Relaxed structures: Al4CN2O

In Al4CN2O, every Al atom was replaced by Ga or In. Each began in the structure of Al4CN2O, and the atoms and the lattice relaxed within its symmetry.

Al4CN2O (I-42m), relaxed in SOGGA (VASP):
{"group": "I-42m", "cell": {"a": 4.39, "c": 8.974}, "sites": [["Al", "8i", 0.245, 0.245, 0.8723], ["C", "2a", 0, 0, 0], ["N", "4d", 0, 0.5, 0.25], ["O", "2b", 0, 0, 0.5]]}

Al4CN2O (I-42m), relaxed in SCAN (VASP):
{"group": "I-42m", "cell": {"a": 4.382, "c": 8.941}, "sites": [["Al", "8i", 0.2443, 0.2443, 0.8723], ["C", "2a", 0, 0, 0], ["N", "4d", 0, 0.5, 0.25], ["O", "2b", 0, 0, 0.5]]}

Ga4CN2O (I-42m), relaxed in SOGGA (VASP):
{"group": "I-42m", "cell": {"a": 4.508, "c": 9.177}, "sites": [["C", "2a", 0, 0, 0], ["Ga", "8i", 0.2401, 0.2401, 0.8722], ["N", "4d", 0, 0.5, 0.25], ["O", "2b", 0, 0, 0.5]]}

Ga4CN2O (I-42m), relaxed in SCAN (VASP):
{"group": "I-42m", "cell": {"a": 4.516, "c": 9.223}, "sites": [["C", "2a", 0, 0, 0], ["Ga", "8i", 0.2405, 0.2405, 0.8726], ["N", "4d", 0, 0.5, 0.25], ["O", "2b", 0, 0, 0.5]]}

In4CN2O (I-42m), relaxed in PBEsol (Quantum ESPRESSO):
{"group": "I-42m", "cell": {"a": 4.981, "c": 10.192}, "sites": [["C", "2a", 0, 0, 0], ["In", "8i", 0.2427, 0.2427, 0.8728], ["N", "4d", 0, 0.5, 0.25], ["O", "2b", 0, 0, 0.5]]}

In4CN2O (I-42m), relaxed in SOGGA (VASP):
{"group": "I-42m", "cell": {"a": 4.977, "c": 10.193}, "sites": [["C", "2a", 0, 0, 0], ["In", "8i", 0.2425, 0.2425, 0.8728], ["N", "4d", 0, 0.5, 0.25], ["O", "2b", 0, 0, 0.5]]}

In4CN2O (I-42m), relaxed in SCAN (VASP):
{"group": "I-42m", "cell": {"a": 4.999, "c": 10.229}, "sites": [["C", "2a", 0, 0, 0], ["In", "8i", 0.2424, 0.2424, 0.8729], ["N", "4d", 0, 0.5, 0.25], ["O", "2b", 0, 0, 0.5]]}

Ga4CN2O (I-42m), held on the lattice of Al4CN2O, relaxed in SOGGA (VASP):
{"group": "I-42m", "cell": {"a": 4.39, "c": 8.974}, "sites": [["C", "2a", 0, 0, 0], ["Ga", "8i", 0.2414, 0.2414, 0.8725], ["N", "4d", 0, 0.5, 0.25], ["O", "2b", 0, 0, 0.5]]}

Ga4CN2O (I-42m), held on the lattice of Al4CN2O, relaxed in SCAN (VASP):
{"group": "I-42m", "cell": {"a": 4.382, "c": 8.941}, "sites": [["C", "2a", 0, 0, 0], ["Ga", "8i", 0.2417, 0.2417, 0.8729], ["N", "4d", 0, 0.5, 0.25], ["O", "2b", 0, 0, 0.5]]}
